Relaxed structures: Rb2OsF6

Films of Rb2OsF6 were cut with (110) or (111) faces. Each has the bulk's composition, and bare surfaces. Indices refer to the conventional cell of the ordered crystal (Fm-3m). The in-plane lattice was held at the bulk's, and all atoms relaxed.

Rb2OsF6 (Fm-3m), spin-polarized, relaxed in r2SCAN+D3(BJ)-ATM:
{"group": "Fm-3m", "cell": {"a": 8.535}, "sites": [["F", "24e", 0, 0, 0.2283], ["Os", "4a", 0, 0, 0], ["Rb", "8c", 0.25, 0.25, 0.25]]}

The (110) surface of Rb2OsF6 (Fm-3m), 12.2 Å film, spin-polarized, relaxed in r2SCAN:
36
Lattice="6.0827 0 0 0 8.6022 0 0 0 24.8973" pbc="T T F"
F 1.631 4.301 6.602
F 4.451 4.301 6.602
Os 3.041 4.301 7.92
Rb 0 2.305 7.963
F 3.041 2.332 8.002
Rb 0 6.297 7.963
F 3.041 6.27 8.002
F 1.69 4.301 9.334
F 4.393 4.301 9.334
F 1.329 0 9.462
F 4.753 0 9.462
Os 0 0 10.877
F 0 1.97 10.889
Rb 3.041 2.143 10.941
Rb 3.041 6.459 10.941
F 0 6.632 10.889
F 1.342 0 12.278
F 4.741 0 12.278
F 1.7 4.301 12.619
F 4.383 4.301 12.619
Rb 0 2.158 13.956
F 3.041 2.331 14.009
Os 3.041 4.301 14.021
F 3.041 6.271 14.009
Rb 0 6.444 13.956
F 1.712 4.301 15.435
F 4.371 4.301 15.435
F 1.352 0 15.564
F 4.731 0 15.564
F 0 1.969 16.896
Rb 3.041 1.996 16.934
F 0 6.633 16.896
Rb 3.041 6.606 16.934
Os 0 0 16.977
F 1.41 0 18.295
F 4.673 0 18.295

The (110) surface of Rb2OsF6 (Fm-3m), 12.2 Å film, spin-polarized, relaxed in PBEsol:
36
Lattice="6.0955 0 0 0 8.6204 0 0 0 24.8973" pbc="T T F"
F 1.613 4.31 6.656
F 4.483 4.31 6.656
Rb 0 2.303 8.015
F 3.048 2.37 8.004
Os 3.048 4.31 7.951
F 3.048 6.25 8.004
Rb 0 6.318 8.015
F 1.665 4.31 9.333
F 4.431 4.31 9.333
F 1.36 0 9.461
F 4.735 0 9.461
Os 0 0 10.862
F 0 1.959 10.876
F 0 6.662 10.876
Rb 3.048 2.148 10.986
Rb 3.048 6.472 10.986
F 1.373 0 12.249
F 4.722 0 12.249
F 1.674 4.31 12.648
F 4.421 4.31 12.648
Rb 0 2.162 13.911
Rb 0 6.458 13.911
F 3.048 2.352 14.021
Os 3.048 4.31 14.035
F 3.048 6.269 14.021
F 1.687 4.31 15.436
F 4.408 4.31 15.436
F 1.383 0 15.564
F 4.712 0 15.564
Os 0 0 16.947
F 0 1.94 16.894
Rb 3.048 2.008 16.882
Rb 3.048 6.613 16.882
F 0 6.681 16.894
F 1.435 0 18.241
F 4.661 0 18.241

The (110) surface of Rb2OsF6 (Fm-3m), 12.2 Å film, spin-polarized, relaxed in r2SCAN+D3(BJ)-ATM:
36
Lattice="6.0299 0 0 0 8.5275 0 0 0 24.8973" pbc="T T F"
F 1.609 4.264 6.602
F 4.421 4.264 6.602
Os 3.015 4.264 7.922
Rb 0 2.268 7.967
F 3.015 2.296 8.001
F 3.015 6.232 8.001
Rb 0 6.259 7.967
F 1.665 4.264 9.335
F 4.365 4.264 9.335
F 1.327 0 9.472
F 4.703 0 9.472
Os 0 0 10.888
F 0 1.969 10.899
Rb 3.015 2.127 10.945
Rb 3.015 6.401 10.945
F 0 6.559 10.899
F 1.339 0 12.291
F 4.691 0 12.291
F 1.676 4.264 12.606
F 4.354 4.264 12.606
Rb 0 2.137 13.953
F 3.015 2.295 13.998
Os 3.015 4.264 14.009
F 3.015 6.233 13.998
Rb 0 6.39 13.953
F 1.688 4.264 15.426
F 4.342 4.264 15.426
F 1.35 0 15.562
F 4.68 0 15.562
F 0 1.968 16.896
Rb 3.015 1.995 16.93
Rb 3.015 6.532 16.93
F 0 6.56 16.896
Os 0 0 16.976
F 1.406 0 18.295
F 4.623 0 18.295

The (111) surface of Rb2OsF6 (Fm-3m), 14.9 Å film, spin-polarized, relaxed in r2SCAN:
27
Lattice="6.0827 0 0 -3.0413 5.2678 0 0 0 25.4425" pbc="T T F"
Rb 0 0 6.664
F 3.041 0.138 6.67
F 1.64 2.565 6.67
F 4.443 2.565 6.67
Os 3.041 1.756 7.751
F 1.665 0.961 8.892
F 4.418 0.961 8.892
F 3.041 3.345 8.892
Rb 0 3.512 9.05
Rb 3.041 1.756 11.481
F 0 1.885 11.648
F -1.409 4.325 11.648
F 1.409 4.325 11.648
Os 0 3.512 12.721
F -1.409 2.699 13.795
F 1.409 2.699 13.795
F 0 5.138 13.795
Rb 0 0 13.961
Rb 0 3.512 16.392
F 1.376 0.795 16.551
F 4.707 0.795 16.551
F 3.041 3.679 16.551
Os 0 0 17.691
F 0 1.618 18.773
Rb 3.041 1.756 18.778
F -1.64 4.459 18.773
F 1.64 4.459 18.773

The (111) surface of Rb2OsF6 (Fm-3m), 14.9 Å film, spin-polarized, relaxed in PBEsol:
27
Lattice="6.0955 0 0 -3.0478 5.2789 0 0 0 25.4425" pbc="T T F"
F 3.048 0.144 6.642
F 1.649 2.567 6.642
F 4.447 2.567 6.642
Rb 0 0 6.664
Os 3.048 1.76 7.722
F 1.67 0.964 8.854
F 4.425 0.964 8.854
F 3.048 3.35 8.854
Rb 0 3.519 9.01
Rb 3.048 1.76 11.484
F 0 1.927 11.597
F -1.379 4.315 11.597
F 1.379 4.315 11.597
Os 0 3.519 12.721
F -1.379 2.723 13.846
F 1.379 2.723 13.846
F 0 5.111 13.846
Rb 0 0 13.959
Rb 0 3.519 16.432
F 1.378 0.795 16.588
F 4.718 0.795 16.588
F 3.048 3.688 16.588
Os 0 0 17.72
F 0 1.616 18.8
Rb 3.048 1.76 18.779
F -1.649 4.471 18.8
F 1.649 4.471 18.8

The (111) surface of Rb2OsF6 (Fm-3m), 14.9 Å film, spin-polarized, relaxed in r2SCAN+D3(BJ)-ATM:
27
Lattice="6.0299 0 0 -3.0149 5.222 0 0 0 25.4425" pbc="T T F"
Rb 0 0 6.665
F 3.015 0.125 6.683
F 1.616 2.548 6.683
F 4.414 2.548 6.683
Os 3.015 1.741 7.767
F 1.64 0.947 8.908
F 4.39 0.947 8.908
F 3.015 3.328 8.908
Rb 0 3.481 9.078
Rb 3.015 1.741 11.478
F 0 1.857 11.645
F -1.407 4.293 11.645
F 1.407 4.293 11.645
Os 0 3.481 12.721
F -1.407 2.669 13.797
F 1.407 2.669 13.797
F 0 5.105 13.797
Rb 0 0 13.964
Rb 0 3.481 16.364
F 1.375 0.794 16.534
F 4.655 0.794 16.534
F 3.015 3.635 16.534
Os 0 0 17.675
F 0 1.615 18.76
Rb 3.015 1.741 18.777
F -1.616 4.414 18.76
F 1.616 4.414 18.76
